K3PBr6 (Fm-3m)

K3PBr6 was modelled from Cs3PBr6 (Fm-3m; itself made from Cs3AsBr6 by substitution) by replacing Cs by K.

We optimised the atoms and lattice with plane-wave PBE in GPAW, keeping the symmetry. We then ran the hybrid B3LYP (VASP) on the result. For comparison we relaxed it with the machine-learned potential SevenNet-0.

Computing times, on virtual CPUs of a shared server
Method | k-points | One run
PBE (GPAW) | 4×4×4 | 2.6 min on 2 CPUs
B3LYP (VASP) | 2×2×2 | not given
SevenNet-0 | n/a | under 1 s on 1 CPU
One run is the wall time to compute the 10-atom cell from scratch, at fixed geometry with those k-points, plus any analysis of its bands, orbitals and charges, which differs between methods.

A machine-learned potential finds that this structure, once disturbed, distorts and gains at least 50 meV per atom. The formation energy's elemental references include the Br2 molecule and orthorhombic P.

The crystal is cubic (Fm-3m). Its primitive cell in extended XYZ format, in Å:
10
Lattice="0 5.6887 5.6887 5.6887 0 5.6887 5.6887 5.6887 0" pbc="T T T"
P 0 0 0
Br 2.58 5.689 5.689
Br 5.689 5.689 2.58
Br 8.797 5.689 5.689
Br 5.689 2.58 5.689
Br 5.689 8.797 5.689
Br 5.689 5.689 8.797
K 8.533 8.533 8.533
K 2.844 2.844 2.844
K 5.689 5.689 5.689

P has 6 Br at 2.58 Å.

Method | Band gap (eV) | Formation energy (eV/atom) | Volume per atom (Å³) | Harmonic-mean electron mass (m_e)
PBE | 2.55 | −1.186 | 36.82 | 0.507
B3LYP | 3.75 | n/a | n/a | n/a
SevenNet-0 | n/a | −1.182 | 37.07 | n/a

In PBE the gap is direct; the valence edge is mainly Br p and P s; the conduction edge is mainly P p and Br p. Local-orbital vdW-DF-cx in the program SIESTA disagrees on the formation energy, giving −1.561 eV/atom.

At 0 K, SevenNet-0 finds it unstable against strain.